Relaxed structures: Ni

Films of Ni with (11-20) faces were cut to different thicknesses. Each has the bulk's composition, and bare surfaces. The in-plane lattice was held at the bulk's, and all atoms relaxed.

The (11-20) surface of Ni (P63/mmc), 3.7 Å film, spin-polarized, relaxed in PBEsol (Quantum ESPRESSO):
6
Lattice="4.0188 0 0 0 4.2357 0 0 0 15.4434" pbc="T T F"
Ni 3.014 0.673 6.59
Ni 1.005 3.562 6.59
Ni 1.005 1.46 7.722
Ni 3.014 2.776 7.722
Ni 3.014 0.673 8.853
Ni 1.005 3.562 8.853

The (11-20) surface of Ni (P63/mmc), 4.9 Å film, spin-polarized, relaxed in PBEsol (Quantum ESPRESSO):
8
Lattice="4.0188 0 0 0 4.2357 0 0 0 16.6652" pbc="T T F"
Ni 3.014 0.679 6.596
Ni 1.005 3.557 6.596
Ni 1.005 1.44 7.699
Ni 3.014 2.796 7.699
Ni 3.014 0.678 8.966
Ni 1.005 3.558 8.966
Ni 1.005 1.439 10.069
Ni 3.014 2.797 10.069

The (11-20) surface of Ni (P63/mmc), 6.1 Å film, spin-polarized, relaxed in PBEsol (Quantum ESPRESSO):
10
Lattice="4.0188 0 0 0 4.2357 0 0 0 17.8869" pbc="T T F"
Ni 3.014 0.684 6.592
Ni 1.005 3.552 6.592
Ni 1.005 1.43 7.685
Ni 3.014 2.806 7.685
Ni 3.014 0.715 8.943
Ni 1.005 3.521 8.943
Ni 1.005 1.43 10.202
Ni 3.014 2.806 10.202
Ni 3.014 0.684 11.295
Ni 1.005 3.552 11.295

The (11-20) surface of Ni (P63/mmc), 7.3 Å film, spin-polarized, relaxed in PBEsol (Quantum ESPRESSO):
12
Lattice="4.0188 0 0 0 4.2357 0 0 0 19.1086" pbc="T T F"
Ni 3.014 0.672 6.598
Ni 1.005 3.564 6.598
Ni 1.005 1.441 7.703
Ni 3.014 2.795 7.703
Ni 3.014 0.702 8.941
Ni 1.005 3.534 8.941
Ni 1.005 1.416 10.168
Ni 3.014 2.82 10.168
Ni 3.014 0.677 11.406
Ni 1.005 3.559 11.406
Ni 1.005 1.446 12.511
Ni 3.014 2.79 12.511
